Nb2MoO6 (P-31c)

Nb2MoO6 was modelled from Nb2MoO6 (P-31m) by rearranging the Nb and Mo atoms into a pattern of space group P-31c.

VASP relaxed the cell in r2SCAN, with PBE PAW potentials (O, Nb_sv, Mo_sv), a 520 eV cutoff, Gaussian smearing of 0.1 eV. A copy was also relaxed with the machine-learned potential PET-OMAD-S.

Computing times, on virtual CPUs of a shared Intel Xeon server
Method | k-points | One run
r2SCAN (VASP) | 7×7×4 | not given
r2SCAN (GPAW) | 7×7×4 | 27 min on 8 CPUs
r2SCAN-L (VASP) | 7×7×4 | not given
PET-OMAD-S | n/a | under 1 s on 1 CPU
PBEsol+DMFT (w2dynamics) | 8×8×4 | not given
One run is the wall time to compute the 18-atom cell from scratch, at fixed geometry with those k-points, plus any analysis of its bands, orbitals and charges, which differs between methods. DMFT's k-points and times are for primitive cells, which can have fewer atoms, and one run covers its bands and all the iterations of its loop.

The density of states is a broadened average over interpolated bands, and can be 20% or more from the value at the Fermi level itself.

Formation energy (eV/atom): r2SCAN gives −2.537
Volume per atom (Å³): r2SCAN gives 11.31, PET-OMAD-S gives 11.18
Density of states within 0.4 eV of E_F (states/eV per atom): r2SCAN gives 0.60

It has no band gap in r2SCAN, and the states at the Fermi level are mainly Mo d and Nb d. Dynamical mean-field theory (PBEsol+DMFT in w2dynamics; U = 3.7 eV and J = 0.53 eV on Mo d; U = 3.1 eV and J = 0.48 eV on Nb d; a static U of 8 eV on O p) describes the paramagnet at 600 K. Such results depend on U and J, and some true Mott insulators stay metals. The paramagnet is a bad metal, in which d electrons of Mo scatter too strongly to form quasiparticles, so it has no mass enhancement. It has unscreened d moments of up to 1.4 μB.

At 0 K, PET-OMAD-S finds it unstable against strain. In r2SCAN another ordering, of space group P-31m, lies 14 meV/atom lower.

The crystal is trigonal (P-31c). Its primitive cell in extended XYZ format, in Å:
18
Lattice="4.9718 0 0 -2.4859 4.3057 0 0 0 9.5106" pbc="T T T"
O 1.602 0.007 1.187
O -0.884 4.299 5.943
O 0.884 4.299 3.568
O 3.37 0.007 8.323
O 4.165 1.384 1.187
O -0.795 1.391 5.943
O -1.679 2.922 3.568
O 3.281 2.915 8.323
O 1.691 2.915 1.187
O 1.679 2.922 5.943
O 0.795 1.391 3.568
O 0.807 1.384 8.323
Nb 0 2.87 0
Nb 2.486 1.435 4.755
Nb 0 0 2.378
Nb 0 0 7.133
Mo 0 2.87 4.755
Mo 2.486 1.435 0